Relaxed structures: BaFe2As2

Biaxial strain was applied to BaFe2As2 in the (001) plane. Positive strain is tensile. The atoms and the rest of the lattice relaxed, so that the only stress is the imposed one.

BaFe2As2 (I4/mmm), -1.2% biaxial strain in the (001) plane, relaxed in PBEsol (GPAW):
{"group": "I4/mmm", "cell": {"a": 3.871, "c": 12.621}, "sites": [["As", "4e", 0, 0, 0.3478], ["Ba", "2a", 0, 0, 0], ["Fe", "4d", 0, 0.5, 0.25]]}

BaFe2As2 (I4/mmm), +1.2% biaxial strain in the (001) plane, relaxed in PBEsol (GPAW):
{"group": "I4/mmm", "cell": {"a": 3.965, "c": 12.208}, "sites": [["As", "4e", 0, 0, 0.3464], ["Ba", "2a", 0, 0, 0], ["Fe", "4d", 0, 0.5, 0.25]]}

BaFe2As2 (I4/mmm), +2.4% biaxial strain in the (001) plane, relaxed in PBEsol (GPAW):
{"group": "I4/mmm", "cell": {"a": 4.012, "c": 12.017}, "sites": [["As", "4e", 0, 0, 0.3459], ["Ba", "2a", 0, 0, 0], ["Fe", "4d", 0, 0.5, 0.25]]}

BaFe2As2 (I4/mmm), +2.4% biaxial strain in the (001) plane, other dimensions held, relaxed in PBEsol (GPAW):
{"group": "I4/mmm", "cell": {"a": 4.012, "c": 12.412}, "sites": [["As", "4e", 0, 0, 0.3441], ["Ba", "2a", 0, 0, 0], ["Fe", "4d", 0, 0.5, 0.25]]}
